Computed properties of AsTeS (C2/m)

AsTeS was modelled from BiTeS (C2/m) by replacing Bi by As.

Method
The geometry is from PBEsol (our DFT code, 420 eV cutoff) under symmetry constraints. Single-point runs followed with the hybrid TPSSh (VASP). Values from the machine-learned potential PET-OMAD-S follow a separate relaxation.

Computing times, on virtual CPUs of a shared AMD EPYC server
Method | k-points | One run
PBEsol (our DFT code) | 6×6×4 | 27 s on 1 CPU
TPSSh (VASP) | 3×3×3 | not given
PET-OMAD-S | n/a | under 1 s on 1 CPU
One run is the wall time to compute the 6-atom cell from scratch, at fixed geometry with those k-points, plus any analysis of its bands, orbitals and charges, which differs between methods.

The cell's proportions changed by 30% as it relaxed. The TPSSh k-mesh misses a band edge, which was reached by a step of 0.16 eV along the PBEsol bands. Spin-orbit coupling is left out of the properties listed below, though the crystal holds Te. The formation energy's elemental references include the S8 molecule. TPSSh is a global hybrid on the meta-GGA TPSS.

Properties
Band gap (eV): PBEsol gives 0.21, TPSSh gives 0.77
Formation energy (eV/atom): PBEsol gives −0.035, PET-OMAD-S gives −0.066
Volume per atom (Å³): PBEsol gives 27.63, PET-OMAD-S gives 24.94
Bulk modulus (GPa): PET-OMAD-S gives 25
Highest TO phonon at Γ (cm⁻¹): PBEsol gives 386, PET-OMAD-S gives 365

r2SCAN in the program VASP has no result, as it relaxes the parent to another structure. r2SCAN in our DFT code has no result, as it relaxes the parent to another structure.

Stability
At 0 K, PBEsol finds it unstable, with imaginary vibration at the zone centre (down to 30i cm⁻¹).

Structure
The crystal is monoclinic (C2/m). Its primitive cell in extended XYZ format, in Å:
6
Lattice="-1.9547 -1.8412 7.4443 1.9547 -1.8412 7.4443 0 5.8753 -0.7268" pbc="T T T"
S 0 3.237 2.648
S 0 -1.044 11.514
Te 0 2.668 6.483
Te 0 -0.475 7.678
As 0 1.036 2.287
As 0 1.157 11.875